Tetragonal La3MgN from first principles

This crystal was built from La3ZnN (P4/mmm) by replacing Zn by Mg.

The geometry is from r2SCAN (our DFT code, 500 eV cutoff) under symmetry constraints. Values from PBEsol (our DFT code) follow a separate relaxation.

Computing times, on virtual CPUs of a shared AMD EPYC server
Method | k-points | One run
r2SCAN (our DFT code) | 9×9×4 | 39 s on 1 CPU
PBEsol (our DFT code) | 9×9×4 | 22 s on 1 CPU
TM (VASP) | 9×9×4 | not given
HSE06 (our DFT code) | 7×7×3 | 59 s on 2 CPUs
One run is the wall time to compute the 5-atom cell from scratch, at fixed geometry with those k-points, plus any analysis of its bands, orbitals and charges, which differs between methods.

The plasma energy is the unscreened one, from the bands' slopes on the Fermi surface, which was sampled on a fine grid of its own, and not on the k-mesh. It is not the plasmon's energy, which is shifted by transitions between bands. Among metals that have been measured, Drude fits to optical data mostly come within 10% of such values for simple and noble metals. They are up to about 40% lower for transition metals and their compounds, and lower still for strongly correlated ones. The mean over directions is a root mean square. The resistivity is only the part that phonons cause in a perfect, ordered crystal, by the Boltzmann equation with harmonic phonons and no thermal expansion. In tests, half of 74 compounds measured 1.1 to 2 times r2SCAN's value, or 1.2 to 2.1 times PBEsol's, in part from their defects. A quarter measured more, carbides often several times as much, and a few about a third less than was computed. The mean over directions is the inverse of the mean conductivity, and is near a polycrystal's value.

The crystal is tetragonal (P4/mmm). Its primitive cell in JSON:
{"lattice_angstrom": [[3.8884, 0.0, 0.0], [0.0, 3.8884, 0.0], [0.0, 0.0, 8.9428]], "species": ["N", "Mg", "La", "La", "La"], "fractional": [[0.5, 0.5, 0.0], [0.0, 0.0, 0.5], [0.0, 0.0, 0.0], [0.5, 0.5, 0.2653], [0.5, 0.5, 0.7347]]}

Property | r2SCAN | PBEsol
Formation energy (eV/atom) | −0.652 | −0.614
Volume per atom (Å³) | 27.04 | 25.90
Resistivity from phonons at 300 K (mean over directions), in μΩ cm | n/a | 39.3
Drude plasma energy (mean over directions), in eV | 3.94 | 4.12

It has no band gap in r2SCAN, and the states at the Fermi level are mainly La d. It has none in HSE06 either. SCAN in the program GPAW has no result, as it didn't converge within the allowed steps.

At 0 K, r2SCAN finds an imaginary vibration in a supercell of 160 atoms, which may only come from too few k-points, though PBEsol finds no imaginary vibration in a supercell of 160 atoms.